In4Ga2Te3Se3 (P3m1)

The starting structure is that of InSe (R3m), with 1/2 of the Se replaced by Te and 1/3 of the In replaced by Ga in one ordered arrangement.

Method
HSE06+D3: hybrid DFT (VASP), gave the structure
r2SCAN+D3(BJ): meta-GGA DFT (VASP), relaxed for itself

Computing times, on virtual CPUs of a shared Intel Xeon server
Method | k-points | One run
HSE06+D3 (VASP) | 4×4×1 | 7 min on 16 CPUs
r2SCAN+D3(BJ) (VASP) | 7×7×1 | 7.8 min on 1 CPU
mBEEF (VASP) | 7×7×1 | 8 min on 1 CPU
N12-SX (VASP) | 4×4×1 | 3 min on 12 CPUs
One run is the wall time to compute the 12-atom cell from scratch, at fixed geometry with those k-points, plus any analysis of its bands, orbitals and charges, which differs between methods. Semilocal runs correct the energies, forces and stresses of HSE06+D3 (VASP) for a coarse k-mesh, and a single run's time leaves them out.

Spin-orbit coupling is left out of the properties listed below, though the crystal holds Te. HSE06+D3 (VASP): In tests on layered crystals, this functional mostly had a layer's own lattice within 1%, but put the layers 2 to 3% too far apart. The HSE06+D3 k-mesh is coarse, which can put its gap about 0.05 eV off.

Properties
Property | Method and value
Band gap (eV) | HSE06+D3 gives 1.01, r2SCAN+D3(BJ) gives 0.67
Formation energy (eV/atom) | r2SCAN+D3(BJ) gives −0.531
Volume per atom (Å³) | HSE06+D3 gives 31.40, r2SCAN+D3(BJ) gives 30.85

In HSE06+D3 the gap is direct. Rev-vdW-DF2 in the program Quantum ESPRESSO disagrees on the band gap, giving 0.04 eV. LDA in the program VASP disagrees on the band gap, giving 0.18 eV. mBJ in the program VASP has no result, as it failed a test of convergence.

Stability
At 0 K, the machine-learned potential PET-MAD-S 1.6+D3(BJ) finds no imaginary vibration in a supercell of 48 atoms.

Structure
The crystal is trigonal, P3m1 (No. 156), with a = 4.093 Å, c = 25.970 Å. Its sites are Ga 1a (0, 0, 0.0038), 1b (1/3, 2/3, 0.7678); Se 1a (0, 0, 0.6202), 1b (1/3, 2/3, 0.2938), 1b (1/3, 2/3, 0.4947); In 1a (0, 0, 0.1044), 1c (2/3, 1/3, 0.4482), 1c (2/3, 1/3, 0.3407), 1b (1/3, 2/3, 2/3); Te 1a (0, 0, 0.8159), 1c (2/3, 1/3, 0.9554), 1c (2/3, 1/3, 0.1614).